Relaxed structures from a DFT study of Sb on W's site in WS2 (P63/mmc)

They can include metastable forms and reference structures, such as a clean host or a free molecule. Learned potentials proposed many of the starting structures, and made any amorphous part.

A periodic cell (S36SbW17, charge +1), relaxed in r2SCAN+rVV10:
54
Lattice="9.5115 0 0 4.7557 8.2372 0 0 0 12.4942" pbc="T T T"
S 1.697 0.797 1.531
S 4.741 0.907 1.527
S 9.469 3.82 1.533
S 7.973 6.433 1.502
S 11.071 6.404 1.52
S 7.825 0.851 1.563
S 3.183 3.672 1.564
S 6.356 3.657 1.568
S 4.757 6.43 1.569
W 3.23 1.84 3.12
W 6.241 1.812 3.122
Sb 9.617 1.899 3.12
W 4.776 4.592 3.12
W 11.131 4.631 3.119
W 7.889 4.698 3.12
W 6.432 7.225 3.119
W 12.604 7.241 3.117
W 9.511 7.323 3.119
S 1.698 0.795 4.707
S 4.741 0.904 4.713
S 7.825 0.851 4.677
S 3.183 3.672 4.676
S 6.357 3.656 4.673
S 9.471 3.819 4.707
S 4.757 6.431 4.67
S 7.973 6.433 4.737
S 11.073 6.403 4.718
S 3.168 1.829 7.809
S 6.338 1.828 7.808
S 9.509 1.828 7.807
S 4.754 4.573 7.808
S 7.923 4.573 7.81
S 11.094 4.573 7.808
S 6.338 7.32 7.811
S 9.51 7.322 7.812
S 12.679 7.321 7.808
W 1.587 0.919 9.368
W 4.758 0.92 9.368
W 7.928 0.918 9.367
W 3.172 3.663 9.368
W 6.342 3.663 9.368
W 9.514 3.663 9.367
W 4.757 6.409 9.367
W 7.928 6.409 9.367
W 11.1 6.409 9.367
S 3.166 1.83 10.928
S 6.339 1.828 10.928
S 9.508 1.829 10.928
S 4.753 4.575 10.927
S 7.923 4.574 10.924
S 11.094 4.574 10.926
S 6.337 7.321 10.925
S 9.51 7.321 10.924
S 12.679 7.321 10.927

A periodic cell (S36SbW17, charge -1), relaxed in r2SCAN+rVV10:
54
Lattice="9.5115 0 0 4.7557 8.2372 0 0 0 12.4942" pbc="T T T"
S 1.705 0.823 1.538
S 4.775 0.907 1.509
S 9.492 3.815 1.539
S 7.962 6.431 1.546
S 11.097 6.432 1.517
S 7.87 0.883 1.587
S 3.163 3.659 1.571
S 6.348 3.676 1.575
S 4.77 6.4 1.574
W 3.262 1.808 3.123
W 6.261 1.82 3.123
Sb 9.618 1.891 3.126
W 4.753 4.571 3.122
W 7.908 4.654 3.122
W 11.12 4.662 3.122
W 6.394 7.264 3.123
W 9.53 7.337 3.122
W 12.64 7.259 3.123
S 1.708 0.821 4.708
S 4.774 0.906 4.736
S 7.87 0.88 4.661
S 3.163 3.659 4.673
S 6.348 3.676 4.669
S 9.493 3.814 4.707
S 4.77 6.399 4.672
S 7.963 6.431 4.699
S 11.098 6.432 4.728
S 3.181 1.836 7.809
S 6.353 1.836 7.809
S 9.522 1.837 7.809
S 4.766 4.581 7.808
S 7.936 4.582 7.81
S 11.107 4.582 7.809
S 6.35 7.327 7.81
S 9.523 7.329 7.811
S 12.693 7.329 7.808
W 1.6 0.925 9.37
W 4.771 0.926 9.37
W 7.941 0.926 9.37
W 3.185 3.671 9.37
W 6.355 3.67 9.37
W 9.526 3.671 9.37
W 4.769 6.416 9.37
W 7.941 6.417 9.37
W 11.112 6.417 9.37
S 3.18 1.836 10.931
S 6.353 1.836 10.932
S 9.522 1.837 10.932
S 4.766 4.582 10.932
S 7.935 4.582 10.93
S 11.107 4.583 10.931
S 6.35 7.328 10.93
S 9.523 7.328 10.93
S 12.693 7.329 10.931

A periodic cell (S36SbW17, charge -1, atomic moments summing to 1.5 μB), relaxed in r2SCAN+rVV10:
54
Lattice="9.5115 0 0 4.7557 8.2372 0 0 0 12.4942" pbc="T T T"
S 1.719 0.816 1.505
S 7.793 0.837 1.512
S 4.754 0.907 1.527
S 9.493 3.829 1.507
S 7.956 6.425 1.534
S 11.083 6.415 1.528
S 3.171 3.665 1.566
S 6.351 3.666 1.57
S 4.762 6.418 1.573
W 3.234 1.826 3.12
W 6.258 1.82 3.119
Sb 9.554 1.863 3.12
W 4.758 4.579 3.12
W 11.12 4.636 3.12
W 7.909 4.656 3.119
W 6.406 7.266 3.12
W 9.516 7.327 3.12
W 12.625 7.257 3.12
S 1.72 0.814 4.734
S 7.794 0.836 4.728
S 4.755 0.906 4.712
S 3.171 3.665 4.674
S 6.351 3.666 4.669
S 9.494 3.827 4.733
S 4.763 6.418 4.667
S 7.956 6.425 4.705
S 11.084 6.414 4.711
S 3.169 1.83 7.808
S 6.34 1.829 7.806
S 9.51 1.83 7.805
S 4.754 4.576 7.805
S 7.924 4.575 7.808
S 11.096 4.575 7.807
S 6.338 7.32 7.808
S 9.51 7.322 7.808
S 12.681 7.322 7.806
W 1.588 0.918 9.367
W 4.759 0.919 9.368
W 7.929 0.918 9.368
W 3.174 3.664 9.368
W 6.342 3.664 9.367
W 9.514 3.664 9.368
W 4.758 6.408 9.368
W 7.929 6.41 9.368
W 11.101 6.41 9.367
S 3.169 1.83 10.929
S 6.341 1.829 10.929
S 9.51 1.829 10.93
S 4.755 4.575 10.93
S 7.923 4.574 10.927
S 11.096 4.575 10.927
S 6.339 7.32 10.927
S 9.511 7.321 10.927
S 12.681 7.321 10.929

A periodic cell (S36SbW17, charge -3), relaxed in r2SCAN+rVV10:
54
Lattice="9.5115 0 0 4.7557 8.2372 0 0 0 12.4942" pbc="T T T"
S 1.76 0.828 1.487
S 7.76 0.819 1.454
S 4.781 0.908 1.513
S 9.524 3.863 1.489
S 11.103 6.441 1.525
S 3.163 3.659 1.577
S 6.362 3.675 1.58
S 4.777 6.416 1.585
S 7.957 6.429 1.561
W 3.264 1.8 3.123
W 6.271 1.817 3.12
Sb 9.489 1.812 3.128
W 4.753 4.571 3.123
W 7.94 4.637 3.121
W 11.112 4.666 3.121
W 6.398 7.3 3.124
W 9.535 7.341 3.123
W 12.642 7.272 3.126
S 4.785 0.906 4.731
S 3.163 3.659 4.668
S 6.364 3.675 4.661
S 4.777 6.414 4.666
S 7.958 6.427 4.685
S 11.102 6.435 4.722
S 1.766 0.827 4.759
S 7.759 0.818 4.794
S 9.525 3.855 4.754
S 3.184 1.836 7.807
S 6.354 1.835 7.804
S 9.523 1.841 7.806
S 4.769 4.588 7.802
S 7.938 4.583 7.809
S 11.109 4.583 7.807
S 6.348 7.326 7.808
S 9.524 7.332 7.807
S 12.696 7.334 7.803
W 1.603 0.927 9.368
W 4.775 0.93 9.372
W 7.944 0.927 9.37
W 3.191 3.673 9.37
W 6.355 3.668 9.366
W 9.529 3.673 9.373
W 4.769 6.417 9.373
W 7.943 6.419 9.37
W 11.118 6.419 9.368
S 3.181 1.836 10.935
S 6.358 1.835 10.937
S 9.525 1.836 10.934
S 4.773 4.582 10.938
S 7.933 4.581 10.93
S 11.111 4.585 10.932
S 6.352 7.33 10.932
S 9.526 7.328 10.933
S 12.694 7.331 10.936

A periodic cell (S36SbW17, charge -2, atomic moments summing to 0.7 μB), relaxed in r2SCAN+rVV10:
54
Lattice="9.5115 0 0 4.7557 8.2372 0 0 0 12.4942" pbc="T T T"
S 1.73 0.829 1.508
S 4.777 0.909 1.513
S 7.819 0.853 1.521
S 9.511 3.835 1.509
S 11.1 6.434 1.523
S 3.164 3.659 1.573
S 6.353 3.675 1.575
S 4.773 6.406 1.576
S 7.957 6.428 1.555
W 3.261 1.806 3.123
W 6.268 1.823 3.122
Sb 9.56 1.859 3.123
W 4.753 4.571 3.123
W 7.922 4.642 3.122
W 11.117 4.662 3.122
W 6.392 7.282 3.124
W 9.533 7.339 3.123
W 12.645 7.264 3.124
S 1.732 0.828 4.738
S 4.779 0.908 4.732
S 7.82 0.851 4.725
S 3.164 3.66 4.673
S 6.354 3.675 4.669
S 9.511 3.832 4.736
S 4.773 6.405 4.672
S 7.957 6.427 4.69
S 11.101 6.433 4.723
S 3.183 1.837 7.808
S 6.353 1.836 7.807
S 9.523 1.838 7.806
S 4.767 4.583 7.805
S 7.937 4.582 7.809
S 11.108 4.583 7.808
S 6.35 7.327 7.809
S 9.523 7.33 7.809
S 12.695 7.33 7.807
W 1.601 0.926 9.369
W 4.772 0.926 9.371
W 7.942 0.926 9.37
W 3.187 3.671 9.37
W 6.355 3.67 9.37
W 9.527 3.672 9.371
W 4.77 6.416 9.371
W 7.941 6.417 9.37
W 11.113 6.418 9.369
S 3.182 1.837 10.933
S 6.354 1.837 10.934
S 9.524 1.837 10.934
S 4.768 4.582 10.935
S 7.935 4.582 10.931
S 11.109 4.584 10.932
S 6.351 7.329 10.931
S 9.524 7.328 10.932
S 12.694 7.33 10.933

A periodic cell (S36SbW17, atomic moments summing to 0.8 μB), relaxed in r2SCAN+rVV10:
54
Lattice="9.5115 0 0 4.7557 8.2372 0 0 0 12.4942" pbc="T T T"
S 1.695 0.806 1.531
S 4.751 0.905 1.519
S 9.473 3.815 1.531
S 7.963 6.43 1.521
S 11.079 6.414 1.521
S 7.847 0.868 1.577
S 3.168 3.663 1.565
S 6.345 3.665 1.57
S 4.758 6.412 1.571
W 3.239 1.824 3.12
W 6.248 1.814 3.12
Sb 9.626 1.903 3.12
W 4.758 4.578 3.12
W 11.123 4.639 3.12
W 7.891 4.674 3.12
W 6.409 7.242 3.12
W 9.513 7.326 3.12
W 12.618 7.25 3.119
S 1.696 0.804 4.708
S 4.752 0.903 4.721
S 7.848 0.867 4.662
S 3.169 3.663 4.675
S 6.345 3.664 4.669
S 9.473 3.814 4.709
S 4.758 6.411 4.668
S 7.963 6.429 4.718
S 11.08 6.413 4.718
S 3.168 1.829 7.809
S 6.339 1.828 7.808
S 9.509 1.829 7.807
S 4.753 4.574 7.807
S 7.923 4.574 7.809
S 11.094 4.573 7.808
S 6.337 7.32 7.809
S 9.51 7.321 7.81
S 12.679 7.321 7.807
W 1.586 0.918 9.368
W 4.758 0.919 9.368
W 7.928 0.918 9.367
W 3.172 3.663 9.368
W 6.342 3.663 9.368
W 9.513 3.663 9.367
W 4.757 6.408 9.367
W 7.928 6.409 9.367
W 11.099 6.409 9.367
S 3.167 1.829 10.928
S 6.339 1.828 10.928
S 9.508 1.829 10.928
S 4.753 4.574 10.928
S 7.922 4.574 10.925
S 11.094 4.574 10.927
S 6.337 7.32 10.926
S 9.51 7.321 10.925
S 12.679 7.321 10.928

A periodic cell (S76SbW37, charge +1), relaxed in r2SCAN+rVV10:
114
Lattice="-11.0967 -8.2372 0 -12.6819 5.4914 0 -6.341 0 -12.4942" pbc="T T T"
S -17.428 -4.38 -10.96
S -15.771 -7.394 -10.93
S -23.755 -4.575 -10.93
S -20.59 -4.58 -10.927
S -14.272 -4.581 -10.927
S -25.326 -1.856 -10.945
S -9.56 -1.88 -10.945
S -22.187 -1.832 -10.932
S -19.031 -1.76 -10.947
S -15.836 -1.76 -10.946
S -12.693 -1.838 -10.937
S -8.021 0.82 -10.932
S -23.793 0.901 -10.937
S -20.619 0.921 -10.935
S -17.438 0.937 -10.93
S -14.251 0.922 -10.94
S -11.129 0.893 -10.948
S -19.021 3.65 -10.921
S -15.811 3.624 -10.946
W -14.179 -6.415 -9.372
Sb -17.442 -6.336 -9.373
W -25.35 -3.675 -9.37
W -22.168 -3.665 -9.37
W -12.694 -3.669 -9.374
W -19.062 -3.546 -9.37
W -15.806 -3.549 -9.373
W -7.99 -1.009 -9.37
W -23.774 -0.924 -9.371
W -20.617 -0.895 -9.37
W -17.432 -0.888 -9.37
W -14.259 -0.891 -9.372
W -11.113 -0.93 -9.373
W -22.217 1.806 -9.371
W -19.033 1.837 -9.369
W -15.829 1.823 -9.37
W -12.677 1.828 -9.372
W -9.597 1.817 -9.373
W -17.384 4.488 -9.369
S -15.773 -7.391 -7.814
S -20.59 -4.583 -7.815
S -14.269 -4.579 -7.817
S -11.113 -4.589 -7.808
S -17.427 -4.383 -7.784
S -25.328 -1.855 -7.798
S -9.563 -1.88 -7.797
S -22.188 -1.832 -7.808
S -19.031 -1.762 -7.794
S -15.835 -1.762 -7.796
S -12.693 -1.84 -7.809
S -8.022 0.82 -7.811
S -20.62 0.921 -7.805
S -17.437 0.935 -7.809
S -14.25 0.922 -7.802
S -11.13 0.892 -7.797
S -15.811 3.626 -7.794
S -19.022 3.651 -7.819
S -12.659 3.66 -7.811
S -17.435 -6.405 -4.687
S -14.262 -6.406 -4.683
S -11.095 -6.405 -4.68
S -22.191 -3.661 -4.682
S -19.022 -3.658 -4.684
S -15.849 -3.659 -4.683
S -12.68 -3.661 -4.682
S -9.511 -3.663 -4.681
S -20.608 -0.915 -4.681
S -17.436 -0.916 -4.683
S -14.265 -0.914 -4.683
S -11.095 -0.915 -4.683
S -7.926 -0.916 -4.685
S -4.753 -0.916 -4.685
S -19.022 1.831 -4.683
S -15.851 1.831 -4.683
S -12.68 1.832 -4.683
S -9.511 1.83 -4.685
S -14.265 4.577 -4.681
W -12.68 -7.321 -3.121
W -20.606 -4.576 -3.125
W -17.435 -4.575 -3.125
W -14.265 -4.575 -3.123
W -11.095 -4.575 -3.121
W -7.925 -4.575 -3.123
W -22.191 -1.83 -3.122
W -19.022 -1.83 -3.123
W -15.85 -1.829 -3.123
W -12.68 -1.828 -3.124
W -9.509 -1.83 -3.124
W -6.339 -1.83 -3.124
W -17.436 0.916 -3.125
W -14.266 0.917 -3.124
W -11.095 0.916 -3.123
W -7.924 0.916 -3.127
W -4.753 0.916 -3.126
W -15.851 3.661 -3.123
W -12.68 3.662 -3.123
S -14.268 -6.407 -1.563
S -11.096 -6.407 -1.56
S -22.191 -3.663 -1.563
S -19.022 -3.662 -1.565
S -15.85 -3.661 -1.564
S -12.681 -3.658 -1.563
S -9.51 -3.659 -1.563
S -6.34 -3.661 -1.564
S -20.606 -0.916 -1.562
S -17.436 -0.914 -1.564
S -14.267 -0.914 -1.564
S -11.095 -0.914 -1.565
S -7.924 -0.914 -1.567
S -4.755 -0.914 -1.566
S -15.852 1.83 -1.564
S -12.681 1.831 -1.564
S -9.509 1.829 -1.566
S -6.339 1.83 -1.567
S -14.267 4.575 -1.563

A periodic cell (S76SbW37, charge -1), relaxed in r2SCAN+rVV10:
114
Lattice="-11.0967 -8.2372 0 -12.6819 5.4914 0 -6.341 0 -12.4942" pbc="T T T"
S -19.042 -1.754 -10.95
S -15.797 3.613 -10.951
S -15.717 -7.425 -10.939
S -23.761 -4.59 -10.932
S -20.61 -4.579 -10.915
S -14.272 -4.583 -10.923
S -17.461 -4.408 -10.937
S -25.31 -1.859 -10.949
S -9.571 -1.869 -10.947
S -22.18 -1.83 -10.933
S -15.852 -1.777 -10.948
S -12.704 -1.846 -10.934
S -23.796 0.896 -10.934
S -20.627 0.936 -10.935
S -17.443 0.933 -10.932
S -14.269 0.906 -10.941
S -11.155 0.886 -10.949
S -8.036 0.852 -10.908
S -19.028 3.663 -10.915
Sb -17.367 -6.369 -9.369
W -14.164 -6.424 -9.37
W -25.337 -3.682 -9.371
W -22.184 -3.665 -9.371
W -12.693 -3.674 -9.371
W -15.814 -3.567 -9.371
W -19.071 -3.545 -9.37
W -8.003 -0.996 -9.371
W -23.763 -0.935 -9.371
W -20.612 -0.878 -9.371
W -17.442 -0.884 -9.371
W -14.278 -0.903 -9.371
W -11.13 -0.935 -9.371
W -22.23 1.82 -9.371
W -19.034 1.843 -9.371
W -15.832 1.819 -9.371
W -12.698 1.81 -9.371
W -9.616 1.807 -9.371
W -17.361 4.479 -9.371
S -15.716 -7.426 -7.801
S -20.61 -4.578 -7.825
S -14.272 -4.583 -7.818
S -11.113 -4.596 -7.808
S -17.461 -4.408 -7.803
S -25.309 -1.859 -7.793
S -9.57 -1.87 -7.794
S -22.18 -1.83 -7.809
S -19.042 -1.753 -7.791
S -15.852 -1.777 -7.793
S -12.704 -1.846 -7.808
S -20.627 0.937 -7.807
S -17.443 0.934 -7.81
S -14.269 0.907 -7.801
S -11.155 0.886 -7.792
S -8.036 0.852 -7.832
S -15.797 3.614 -7.791
S -12.665 3.648 -7.81
S -19.028 3.663 -7.827
S -17.436 -6.406 -4.69
S -14.264 -6.406 -4.684
S -11.095 -6.406 -4.68
S -22.193 -3.659 -4.684
S -19.023 -3.659 -4.688
S -15.85 -3.66 -4.686
S -12.68 -3.661 -4.683
S -9.512 -3.662 -4.682
S -20.609 -0.914 -4.683
S -17.437 -0.914 -4.686
S -14.265 -0.914 -4.684
S -11.097 -0.915 -4.685
S -7.926 -0.916 -4.689
S -4.754 -0.916 -4.687
S -19.023 1.83 -4.686
S -15.851 1.831 -4.684
S -12.682 1.832 -4.684
S -9.512 1.831 -4.689
S -14.266 4.577 -4.682
W -12.681 -7.322 -3.12
W -20.607 -4.576 -3.126
W -17.437 -4.575 -3.127
W -14.266 -4.576 -3.123
W -11.096 -4.575 -3.119
W -7.926 -4.575 -3.122
W -22.192 -1.83 -3.12
W -19.022 -1.83 -3.124
W -15.852 -1.83 -3.124
W -12.681 -1.83 -3.122
W -9.511 -1.83 -3.124
W -6.341 -1.83 -3.126
W -17.437 0.916 -3.124
W -14.267 0.916 -3.123
W -11.096 0.916 -3.125
W -7.925 0.916 -3.129
W -4.754 0.915 -3.126
W -15.851 3.661 -3.123
W -12.681 3.662 -3.121
S -14.268 -6.406 -1.561
S -11.096 -6.406 -1.557
S -22.191 -3.662 -1.56
S -19.021 -3.661 -1.565
S -15.852 -3.661 -1.563
S -12.682 -3.659 -1.559
S -9.51 -3.659 -1.56
S -6.34 -3.659 -1.562
S -20.605 -0.914 -1.56
S -17.436 -0.915 -1.563
S -14.268 -0.914 -1.562
S -11.095 -0.914 -1.562
S -7.924 -0.913 -1.566
S -4.756 -0.914 -1.564
S -15.852 1.83 -1.562
S -12.681 1.831 -1.561
S -9.509 1.83 -1.566
S -6.341 1.831 -1.567
S -14.267 4.576 -1.559

A periodic cell (S76SbW37, charge -3), relaxed in r2SCAN+rVV10:
114
Lattice="-11.0967 -8.2372 0 -12.6819 5.4914 0 -6.341 0 -12.4942" pbc="T T T"
S -15.679 -7.421 -11.005
S -17.441 -4.375 -11.003
S -8.115 0.803 -11.021
S -23.751 -4.59 -10.935
S -20.59 -4.587 -10.915
S -14.287 -4.59 -10.915
S -25.31 -1.859 -10.943
S -9.567 -1.869 -10.942
S -22.172 -1.835 -10.932
S -19.031 -1.769 -10.942
S -15.852 -1.776 -10.942
S -12.711 -1.849 -10.937
S -23.798 0.895 -10.932
S -20.622 0.938 -10.933
S -17.445 0.943 -10.935
S -14.27 0.916 -10.94
S -11.149 0.885 -10.943
S -15.805 3.632 -10.943
S -19.027 3.682 -10.913
Sb -17.468 -6.425 -9.369
W -14.181 -6.435 -9.37
W -25.327 -3.683 -9.371
W -22.173 -3.669 -9.371
W -12.7 -3.676 -9.371
W -19.045 -3.574 -9.371
W -15.833 -3.574 -9.371
W -8.001 -0.983 -9.371
W -23.757 -0.937 -9.371
W -20.605 -0.883 -9.371
W -17.439 -0.875 -9.371
W -14.277 -0.896 -9.371
W -11.135 -0.941 -9.371
W -22.23 1.818 -9.371
W -15.837 1.829 -9.371
W -12.695 1.813 -9.371
W -9.601 1.802 -9.371
W -19.03 1.852 -9.371
W -17.371 4.516 -9.371
S -20.591 -4.586 -7.826
S -14.287 -4.59 -7.826
S -11.116 -4.597 -7.809
S -25.309 -1.859 -7.799
S -9.567 -1.868 -7.8
S -22.172 -1.834 -7.81
S -19.03 -1.769 -7.8
S -15.852 -1.775 -7.799
S -12.711 -1.848 -7.805
S -20.621 0.938 -7.809
S -17.444 0.944 -7.808
S -14.27 0.916 -7.803
S -11.149 0.885 -7.8
S -15.805 3.632 -7.799
S -12.654 3.647 -7.807
S -19.026 3.682 -7.829
S -15.679 -7.422 -7.737
S -17.44 -4.375 -7.738
S -8.117 0.802 -7.72
S -17.436 -6.406 -4.692
S -14.265 -6.407 -4.687
S -11.096 -6.406 -4.681
S -22.193 -3.659 -4.685
S -19.026 -3.66 -4.686
S -15.851 -3.66 -4.689
S -12.681 -3.661 -4.686
S -9.512 -3.663 -4.684
S -20.609 -0.916 -4.683
S -17.439 -0.914 -4.685
S -14.266 -0.914 -4.685
S -11.095 -0.917 -4.689
S -7.924 -0.918 -4.688
S -4.754 -0.915 -4.688
S -19.024 1.831 -4.686
S -15.853 1.832 -4.684
S -12.682 1.833 -4.687
S -9.51 1.833 -4.689
S -14.268 4.58 -4.685
W -12.682 -7.32 -3.119
W -20.61 -4.576 -3.121
W -17.436 -4.574 -3.128
W -14.268 -4.576 -3.125
W -11.097 -4.575 -3.119
W -7.926 -4.577 -3.122
W -22.193 -1.831 -3.118
W -19.024 -1.83 -3.122
W -15.853 -1.833 -3.125
W -12.68 -1.83 -3.123
W -9.51 -1.831 -3.124
W -6.338 -1.83 -3.123
W -17.438 0.917 -3.122
W -14.266 0.918 -3.123
W -11.095 0.915 -3.128
W -7.925 0.914 -3.13
W -4.754 0.916 -3.126
W -15.852 3.663 -3.123
W -12.682 3.662 -3.123
S -14.269 -6.405 -1.56
S -11.096 -6.406 -1.554
S -22.194 -3.663 -1.558
S -19.022 -3.662 -1.561
S -15.852 -3.662 -1.56
S -12.684 -3.66 -1.56
S -9.51 -3.659 -1.56
S -6.341 -3.66 -1.559
S -20.607 -0.915 -1.558
S -17.436 -0.915 -1.562
S -14.267 -0.914 -1.563
S -11.094 -0.914 -1.562
S -7.924 -0.914 -1.563
S -4.753 -0.912 -1.559
S -15.85 1.832 -1.561
S -12.679 1.83 -1.56
S -9.51 1.828 -1.565
S -6.341 1.832 -1.566
S -14.266 4.576 -1.559

A periodic cell (S76SbW37, charge -2, atomic moments summing to 0.7 μB), relaxed in r2SCAN+rVV10:
114
Lattice="-11.0967 -8.2372 0 -12.6819 5.4914 0 -6.341 0 -12.4942" pbc="T T T"
S -15.696 -7.419 -10.973
S -17.447 -4.391 -10.972
S -8.079 0.826 -10.965
S -23.757 -4.589 -10.933
S -20.601 -4.582 -10.916
S -14.28 -4.586 -10.918
S -25.307 -1.858 -10.945
S -9.568 -1.869 -10.944
S -22.175 -1.832 -10.933
S -19.036 -1.764 -10.946
S -15.851 -1.774 -10.945
S -12.707 -1.846 -10.934
S -23.796 0.896 -10.933
S -20.624 0.935 -10.934
S -17.444 0.938 -10.933
S -14.27 0.914 -10.94
S -11.152 0.887 -10.945
S -15.804 3.625 -10.947
S -19.028 3.672 -10.915
Sb -17.421 -6.396 -9.371
W -14.171 -6.432 -9.37
W -25.333 -3.681 -9.371
W -22.179 -3.667 -9.371
W -12.696 -3.675 -9.371
W -19.058 -3.561 -9.371
W -15.825 -3.568 -9.371
W -8 -0.99 -9.371
W -23.758 -0.936 -9.371
W -20.607 -0.882 -9.371
W -17.44 -0.88 -9.371
W -14.277 -0.897 -9.371
W -11.132 -0.937 -9.37
W -22.229 1.818 -9.371
W -19.032 1.847 -9.371
W -15.836 1.826 -9.371
W -12.697 1.813 -9.371
W -9.609 1.807 -9.371
W -17.369 4.499 -9.371
S -15.696 -7.419 -7.77
S -20.601 -4.582 -7.825
S -14.279 -4.586 -7.824
S -11.114 -4.596 -7.808
S -17.446 -4.391 -7.77
S -25.307 -1.858 -7.796
S -9.567 -1.869 -7.798
S -22.175 -1.832 -7.809
S -19.035 -1.764 -7.796
S -15.851 -1.774 -7.796
S -12.707 -1.846 -7.807
S -8.078 0.826 -7.776
S -20.623 0.936 -7.808
S -17.444 0.939 -7.809
S -14.27 0.914 -7.802
S -11.152 0.887 -7.796
S -15.804 3.625 -7.795
S -12.661 3.649 -7.809
S -19.027 3.672 -7.827
S -17.436 -6.406 -4.691
S -14.264 -6.406 -4.686
S -11.096 -6.406 -4.681
S -22.193 -3.659 -4.684
S -19.024 -3.66 -4.687
S -15.85 -3.66 -4.687
S -12.68 -3.661 -4.684
S -9.512 -3.662 -4.683
S -20.609 -0.915 -4.683
S -17.438 -0.914 -4.685
S -14.265 -0.914 -4.684
S -11.096 -0.916 -4.686
S -7.926 -0.917 -4.688
S -4.754 -0.915 -4.687
S -19.023 1.831 -4.686
S -15.852 1.831 -4.684
S -12.682 1.832 -4.685
S -9.512 1.832 -4.688
S -14.266 4.578 -4.684
W -12.681 -7.321 -3.12
W -20.608 -4.575 -3.123
W -17.437 -4.575 -3.128
W -14.267 -4.576 -3.123
W -11.096 -4.575 -3.119
W -7.925 -4.576 -3.123
W -22.193 -1.83 -3.119
W -19.023 -1.83 -3.123
W -15.852 -1.831 -3.124
W -12.681 -1.83 -3.122
W -9.51 -1.83 -3.124
W -6.34 -1.83 -3.124
W -17.437 0.916 -3.123
W -14.266 0.916 -3.123
W -11.096 0.916 -3.125
W -7.925 0.915 -3.129
W -4.755 0.916 -3.127
W -15.852 3.662 -3.123
W -12.681 3.662 -3.123
S -14.268 -6.406 -1.561
S -11.096 -6.406 -1.556
S -22.192 -3.662 -1.559
S -19.021 -3.661 -1.563
S -15.853 -3.661 -1.562
S -12.683 -3.66 -1.559
S -9.509 -3.659 -1.56
S -6.34 -3.66 -1.561
S -20.606 -0.914 -1.56
S -17.436 -0.915 -1.562
S -14.267 -0.914 -1.562
S -11.095 -0.914 -1.562
S -7.924 -0.913 -1.564
S -4.755 -0.914 -1.562
S -15.851 1.831 -1.562
S -12.68 1.831 -1.561
S -9.509 1.83 -1.565
S -6.341 1.831 -1.567
S -14.267 4.576 -1.56

A periodic cell (S76SbW37, atomic moments summing to 0.8 μB), relaxed in r2SCAN+rVV10:
114
Lattice="-11.0967 -8.2372 0 -12.6819 5.4914 0 -6.341 0 -12.4942" pbc="T T T"
S -17.46 -4.362 -10.956
S -9.58 -1.867 -10.952
S -19.046 -1.729 -10.951
S -11.155 0.896 -10.954
S -15.805 3.629 -10.951
S -15.761 -7.412 -10.938
S -23.763 -4.57 -10.933
S -20.596 -4.575 -10.912
S -14.276 -4.567 -10.929
S -25.335 -1.843 -10.945
S -22.194 -1.821 -10.937
S -15.851 -1.757 -10.947
S -12.707 -1.832 -10.934
S -8.037 0.84 -10.915
S -23.805 0.905 -10.937
S -20.635 0.943 -10.933
S -14.266 0.926 -10.941
S -17.443 0.951 -10.934
S -19.038 3.667 -10.917
W -14.191 -6.398 -9.371
Sb -17.373 -6.317 -9.372
W -25.35 -3.668 -9.371
W -12.699 -3.662 -9.371
W -22.185 -3.649 -9.371
W -15.812 -3.552 -9.371
W -19.059 -3.508 -9.371
W -8.015 -0.998 -9.371
W -23.778 -0.923 -9.371
W -20.628 -0.874 -9.371
W -17.446 -0.864 -9.371
W -14.277 -0.885 -9.371
W -11.131 -0.923 -9.371
W -22.239 1.826 -9.371
W -15.834 1.835 -9.371
W -12.693 1.832 -9.371
W -9.626 1.8 -9.371
W -19.038 1.85 -9.371
W -17.375 4.491 -9.371
S -15.761 -7.412 -7.805
S -20.596 -4.575 -7.83
S -14.276 -4.567 -7.813
S -11.123 -4.586 -7.806
S -17.46 -4.363 -7.786
S -9.58 -1.867 -7.79
S -25.335 -1.842 -7.796
S -22.194 -1.821 -7.805
S -15.851 -1.757 -7.794
S -12.707 -1.832 -7.808
S -19.046 -1.729 -7.791
S -8.036 0.84 -7.828
S -20.635 0.944 -7.809
S -14.266 0.926 -7.801
S -11.154 0.895 -7.788
S -17.443 0.952 -7.808
S -15.806 3.629 -7.791
S -19.037 3.667 -7.826
S -12.667 3.668 -7.809
S -17.436 -6.406 -4.69
S -14.264 -6.407 -4.685
S -11.095 -6.406 -4.68
S -22.192 -3.66 -4.683
S -19.023 -3.659 -4.686
S -15.85 -3.66 -4.686
S -12.68 -3.661 -4.683
S -9.511 -3.662 -4.682
S -20.609 -0.915 -4.682
S -17.437 -0.915 -4.684
S -14.266 -0.914 -4.684
S -11.096 -0.915 -4.684
S -7.926 -0.916 -4.688
S -4.753 -0.916 -4.687
S -19.023 1.83 -4.685
S -15.851 1.83 -4.684
S -12.681 1.832 -4.683
S -9.512 1.831 -4.687
S -14.265 4.577 -4.682
W -12.681 -7.322 -3.121
W -20.606 -4.576 -3.124
W -17.436 -4.575 -3.127
W -14.266 -4.576 -3.124
W -11.096 -4.576 -3.12
W -7.926 -4.576 -3.122
W -22.192 -1.83 -3.12
W -19.022 -1.83 -3.123
W -15.851 -1.83 -3.124
W -12.681 -1.83 -3.123
W -9.51 -1.83 -3.124
W -6.34 -1.83 -3.126
W -17.437 0.916 -3.124
W -14.266 0.916 -3.123
W -11.095 0.916 -3.124
W -7.925 0.915 -3.128
W -4.754 0.916 -3.127
W -15.851 3.661 -3.124
W -12.681 3.662 -3.121
S -14.268 -6.407 -1.562
S -11.096 -6.406 -1.558
S -22.191 -3.662 -1.56
S -19.021 -3.662 -1.564
S -15.851 -3.661 -1.564
S -12.682 -3.659 -1.561
S -9.51 -3.659 -1.561
S -6.34 -3.659 -1.563
S -20.606 -0.915 -1.56
S -17.436 -0.915 -1.563
S -14.267 -0.915 -1.563
S -11.095 -0.914 -1.563
S -7.924 -0.914 -1.566
S -4.756 -0.914 -1.566
S -15.852 1.83 -1.563
S -12.681 1.83 -1.562
S -9.509 1.83 -1.565
S -6.34 1.831 -1.568
S -14.267 4.576 -1.56
